Computed properties of MgAg3ZnGa (P21/m)

The starting structure is a calculated one from the Alexandria database (agm005041975).

Method
Our DFT code relaxed the cell in r2SCAN, with our DFT code's soft PAW datasets, plane waves to 500 eV, Gaussian smearing of 0.1 eV. A copy was also relaxed with PBEsol (our DFT code) and the machine-learned potential PET-OMat-S.

Computing times, on virtual CPUs of a shared AMD EPYC server
Method | k-points | One run
r2SCAN (our DFT code) | 5×11×4 | 2.9 min on 1 CPU
r2SCAN (VASP) | 5×11×4 | not given
PBEsol (our DFT code) | 5×11×4 | 1.8 min on 1 CPU
r2SCAN+SOC (our DFT code) | 5×11×4 | 3.1 min on 4 CPUs
r2SCAN-L (VASP) | 5×11×4 | not given
HSE06 (our DFT code) | 5×10×4 | 1.8 min on 12 CPUs
PET-OMat-S | n/a | under 1 s on 1 CPU
One run is the wall time to compute the 12-atom cell from scratch, at fixed geometry with those k-points, plus any analysis of its bands, orbitals and charges, which differs between methods.

The density of states is a broadened average over interpolated bands, and can be 20% or more from the value at the Fermi level itself.

Structure
The crystal is monoclinic (P21/m). Its primitive cell in POSCAR format:
MgAg3ZnGa
1.0
7.722 0 0.041
0 2.937 0
-2.4389 0 8.9809
Mg Zn Ga Ag
2 2 2 6
Direct
0.0676 0.75 0.357
0.9324 0.25 0.643
0.4668 0.75 0.1164
0.5332 0.25 0.8836
0.5953 0.75 0.6404
0.4047 0.25 0.3596
0.2131 0.75 0.8523
0.7869 0.25 0.1477
0.7149 0.75 0.392
0.2851 0.25 0.608
0.8557 0.75 0.8983
0.1443 0.25 0.1017

Stability
At 0 K, PBEsol finds no imaginary vibration at the zone centre.

Properties
Property | r2SCAN | PBEsol | PET-OMat-S
Formation energy (eV/atom) | −0.050 | −0.097 | −0.090
Volume per atom (Å³) | 17.00 | 16.61 | 17.66
Bulk modulus (GPa) | n/a | 89 | 71
Density of states within 0.4 eV of E_F (states/eV per atom) | 0.26 | 0.27 | n/a
Shear modulus (GPa) | n/a | 33 | 22
Debye temperature from elasticity (K) | n/a | 263 | 219
Highest phonon at Γ (cm⁻¹) | n/a | 247 | 225

It has no band gap in r2SCAN. It has none in HSE06 either.